Relaxed structures: CdHgZnTe3

In CdHgZnTe3, a fraction x of the Zn atoms was replaced by Mg. Every composition used one cell of 12 atoms with 2 of these sites, and the atoms and the lattice relaxed.

CdHgZnTe3 (C2), relaxed in r2SCAN (VASP):
{"group": "C2", "cell": {"a": 6.393, "b": 19.358, "c": 4.519, "beta": 134.93}, "sites": [["Cd", "2a", 0, 0.3375, 0], ["Hg", "2a", 0, 0.6622, 0], ["Te", "2b", 0, 0.0742, 0.5], ["Te", "2b", 0, 0.4257, 0.5], ["Te", "2b", 0, 0.7504, 0.5], ["Zn", "2a", 0, 0, 0]]}

CdHgZnTe3 (started in C2), relaxed in PBEsol (VASP) (doubtful: it relaxed to a cell whose proportions differ from the given one's by over 8%):
{"group": "Imm2", "cell": {"a": 4.482, "b": 4.489, "c": 19.167}, "sites": [["Cd", "2b", 0, 0.5, 0.3375], ["Hg", "2b", 0, 0.5, 0.6623], ["Te", "2a", 0, 0, 0.2505], ["Te", "2a", 0, 0, 0.5744], ["Te", "2a", 0, 0, 0.9255], ["Zn", "2b", 0, 0.5, 0.9999]]}

Cd2Hg2MgZnTe6 (C2), relaxed in PBEsol (VASP) (doubtful: it relaxed to a cell whose proportions differ from the given one's by over 8%):
{"group": "C2", "cell": {"a": 6.435, "b": 19.153, "c": 6.44, "beta": 90.02}, "sites": [["Cd", "2a", 0, 0.6632, 0], ["Cd", "2b", 0, 0.1649, 0.5], ["Hg", "2a", 0, 0.3377, 0], ["Hg", "2b", 0, 0.8343, 0.5], ["Mg", "2a", 0, 0.0001, 0], ["Te", "4c", 0.241, 0.5779, 0.2605], ["Te", "4c", 0.2417, 0.4225, 0.7386], ["Te", "4c", 0.2491, 0.2496, 0.246], ["Zn", "2b", 0, 0.5, 0.5]]}
